Relaxed structures: In2GaAl2P5

One point defect at a time was put into In2GaAl2P5: In vacancy (site 2 of 2); P-on-In antisite (site 2 of 2); In interstitial. The perfect cell has 30 atoms. Its lattice was held, and the atoms relaxed.

In2GaAl2P5 (Cm), relaxed in PBEsol (VASP):
{"group": "Cm", "cell": {"a": 13.19, "b": 3.973, "c": 9.729, "beta": 119.52}, "sites": [["Al", "2a", 0.0009, 0, 0.9943], ["Al", "2a", 0.2999, 0.5, 0.2059], ["Ga", "2a", 0.3992, 0, 0.5995], ["In", "2a", 0.0961, 0.5, 0.39], ["In", "2a", 0.2023, 0, 0.8092], ["P", "2a", 0.0992, 0.5, 0.1303], ["P", "2a", 0.2069, 0, 0.5527], ["P", "2a", 0.3145, 0.5, 0.9736], ["P", "2a", 0.3905, 0, 0.3509], ["P", "2a", 0.4904, 0.5, 0.7437]]}

A neutral In vacancy (site 2 of 2) in In2GaAl2P5 (Cm), 30-atom cell, spin-polarized, relaxed in PBEsol (VASP):
29
Lattice="6.595 -5.9594 0.001 6.595 5.9594 0.001 -4.795 0 8.4657" pbc="T T T"
Al 6.521 -1.919 0.017
Al 6.521 1.913 0.017
P 2.372 -0.003 0.157
P 8.888 -2.069 0.276
P 8.888 2.064 0.276
In 9.485 -0.003 1.592
In 3.011 -1.9 1.709
In 3.011 1.895 1.709
P 11.988 -0.003 2.037
P 5.558 -1.998 2.211
P 5.558 1.993 2.211
Ga 6.076 -4.094 3.328
Ga 6.076 4.089 3.328
Ga 5.99 -0.003 3.504
P 1.757 -1.238 3.885
P 8.332 -0.003 3.859
P 1.757 1.233 3.885
In 2.424 -3.781 5.181
In 2.424 3.775 5.181
P 4.953 -3.948 5.437
P 4.953 3.942 5.437
P 4.73 -0.003 5.501
Al 5.375 -1.943 6.705
Al -1.101 -0.003 6.663
Al 5.375 1.937 6.705
P 1.203 -0.003 7.195
P 1.086 -3.932 7.338
P 1.086 3.927 7.338
Al 8.387 -0.003 8.422

A neutral P-on-In antisite (site 2 of 2) in In2GaAl2P5 (Cm), 30-atom cell, relaxed in PBEsol (VASP):
30
Lattice="6.595 -5.9594 0.001 6.595 5.9594 0.001 -4.795 0 8.4657" pbc="T T T"
Al 6.517 -1.992 0.043
Al 13.111 0 0.041
Al 6.517 1.992 0.043
P 8.892 -2.001 0.212
P 8.892 2.001 0.212
P 2.271 0 0.259
In 3.087 -1.981 1.588
In 9.568 0 1.602
In 3.087 1.981 1.588
P 5.567 -2.05 2.207
P -1.132 0 2.163
P 5.567 2.05 2.207
Ga 6.034 0 3.338
Ga 6.054 -4.048 3.44
Ga 6.054 4.048 3.44
P 1.84 -1.8 3.815
P 8.331 0 3.809
P 1.84 1.8 3.815
P 2.439 0 5.085
In 2.416 -3.914 5.167
In 2.416 3.914 5.167
P 4.789 0 5.349
P 4.935 -3.997 5.519
P 4.935 3.997 5.519
Al 5.364 -1.966 6.68
Al 5.364 1.966 6.68
Al -1.184 0 6.799
P 1.066 -3.988 7.33
P 1.066 3.988 7.33
P 1.011 0 7.519

A neutral In interstitial in In2GaAl2P5 (Cm), 30-atom cell, relaxed in PBEsol (VASP):
31
Lattice="6.595 -5.9594 0.001 6.595 5.9594 0.001 -4.795 0 8.4657" pbc="T T T"
P 8.824 -1.914 0.122
P 2.311 0.04 0.226
P 8.889 2.062 0.238
In 3.004 -1.933 1.62
In 9.524 0.013 1.556
In 2.833 2.103 1.56
P 5.331 2.395 1.929
P 5.421 5.9 2.042
P 5.48 -2.03 2.125
In 5.793 0.352 3.185
Ga 5.874 -4.138 3.277
Ga 6.077 4.085 3.351
P 1.757 -1.932 3.792
P 8.338 -0.028 3.779
P 1.655 2.084 3.793
Ga 6.737 -1.909 4.474
In 2.336 -3.964 5.166
In 2.296 0.078 5.212
In 2.791 4.003 5.247
P 4.857 -3.971 5.451
P 4.802 0.105 5.543
P 5.233 4.024 5.537
Al 5.377 -1.947 6.661
Al -1.175 0.097 6.746
Al 5.432 2.007 6.776
P 1.129 4.053 7.236
P 1.106 -3.958 7.368
P 1.067 0.093 7.416
Al 1.763 2.118 8.417
Al 1.697 -1.943 8.459
Al 8.37 0.013 8.456
